Relaxed structures: NaTaO3

A uniaxial stress strained NaTaO3 along [001]. Positive strain is tensile. The atoms and the rest of the lattice relaxed, so that the only stress is the imposed one.

NaTaO3 (Pm-3m), -3% uniaxial strain along [001], relaxed in PBE (GPAW):
{"group": "P4/mmm", "cell": {"a": 3.999, "c": 3.863}, "sites": [["Na", "1d", 0.5, 0.5, 0.5], ["O", "1b", 0, 0, 0.5], ["O", "2f", 0, 0.5, 0], ["Ta", "1a", 0, 0, 0]]}

NaTaO3 (Pm-3m), -1.5% uniaxial strain along [001], relaxed in PBE (GPAW):
{"group": "P4/mmm", "cell": {"a": 3.991, "c": 3.923}, "sites": [["Na", "1d", 0.5, 0.5, 0.5], ["O", "1b", 0, 0, 0.5], ["O", "2f", 0, 0.5, 0], ["Ta", "1a", 0, 0, 0]]}

NaTaO3 (Pm-3m), +1.5% uniaxial strain along [001], relaxed in PBE (GPAW):
{"group": "P4/mmm", "cell": {"a": 3.974, "c": 4.042}, "sites": [["Na", "1d", 0.5, 0.5, 0.5], ["O", "1b", 0, 0, 0.5], ["O", "2f", 0, 0.5, 0], ["Ta", "1a", 0, 0, 0]]}

NaTaO3 (Pm-3m), +3% uniaxial strain along [001], relaxed in PBE (GPAW):
{"group": "P4/mmm", "cell": {"a": 3.967, "c": 4.102}, "sites": [["Na", "1d", 0.5, 0.5, 0.5], ["O", "1b", 0, 0, 0.5], ["O", "2f", 0, 0.5, 0], ["Ta", "1a", 0, 0, 0]]}

NaTaO3 (Pm-3m), +3% uniaxial strain along [001], relaxed in r2SCAN (VASP):
{"group": "P4/mmm", "cell": {"a": 3.932, "c": 4.067}, "sites": [["Na", "1d", 0.5, 0.5, 0.5], ["O", "1b", 0, 0, 0.5], ["O", "2f", 0, 0.5, 0], ["Ta", "1a", 0, 0, 0]]}

NaTaO3 (Pm-3m), +3% uniaxial strain along [001], other dimensions held, relaxed in PBE (GPAW):
{"group": "P4/mmm", "cell": {"a": 3.982, "c": 4.102}, "sites": [["Na", "1d", 0.5, 0.5, 0.5], ["O", "1b", 0, 0, 0.5], ["O", "2f", 0, 0.5, 0], ["Ta", "1a", 0, 0, 0]]}
